Crystal record: Sc4TeSe (Cmcm)

Sc4TeSe was derived from Sc2Te (I4/mmm) by replacing 50% of the Te by Se in an ordered pattern.

Structure relaxed by r2SCAN in our DFT code. Relaxed separately: the hybrid HSE06 (our DFT code), PBEsol (our DFT code) and the machine-learned potential PET-OMat-S.

Computing times, on virtual CPUs of a shared AMD EPYC server
Method | k-points | One run
r2SCAN (our DFT code) | 6×6×6 | 1.7 min on 1 CPU
r2SCAN (VASP) | 6×6×6 | not given
PBEsol (our DFT code) | 6×6×6 | 62 s on 1 CPU
rMS-RPBEl (VASP) | 6×6×6 | not given
r2SCAN+SOC (our DFT code) | 6×6×6 | 76 s on 4 CPUs
HSE06 (our DFT code) | 6×6×6 | 74 s on 12 CPUs
PET-OMat-S | n/a | under 1 s on 1 CPU
One run is the wall time to compute the 12-atom cell from scratch, at fixed geometry with those k-points, plus any analysis of its bands, orbitals and charges, which differs between methods.

HSE06 tends to make a metal's bands too wide and its moments too large, so a GGA is often nearer to measurement. The density of states is a broadened average over interpolated bands, and can be 20% or more from the value at the Fermi level itself.

data_Sc4TeSe
_symmetry_space_group_name_H-M 'Cmcm'
_symmetry_Int_Tables_number 63
_cell_length_a 5.657
_cell_length_b 15.79
_cell_length_c 5.677
_cell_angle_alpha 90
_cell_angle_beta 90
_cell_angle_gamma 90
loop_
_atom_site_label
_atom_site_fract_x
_atom_site_fract_y
_atom_site_fract_z
Sc1 0.25 0.25 0
Sc2 0 0.0658 0.75
Sc3 0 0.5712 0.25
Se1 0 0.1144 0.25
Te1 0 0.3888 0.25

Formation energy (eV/atom): r2SCAN gives −0.961, HSE06 gives −0.913, PBEsol gives −0.929, PET-OMat-S gives −0.838
Volume per atom (Å³): r2SCAN gives 21.13, HSE06 gives 21.01, PBEsol gives 20.42, PET-OMat-S gives 21.36
Bulk modulus (GPa): PET-OMat-S gives 72
Density of states within 0.4 eV of E_F (states/eV per atom): r2SCAN gives 0.79, HSE06 gives 0.64, PBEsol gives 0.87

It has no band gap in r2SCAN, and the states at the Fermi level are mainly Sc d. It has none in HSE06 either.

At 0 K, PET-OMat-S finds no imaginary vibration in a supercell of 48 atoms. Its r2SCAN energy of mixing from Sc2Te and Sc2Se in the I4/mmm structure is +26 meV/atom.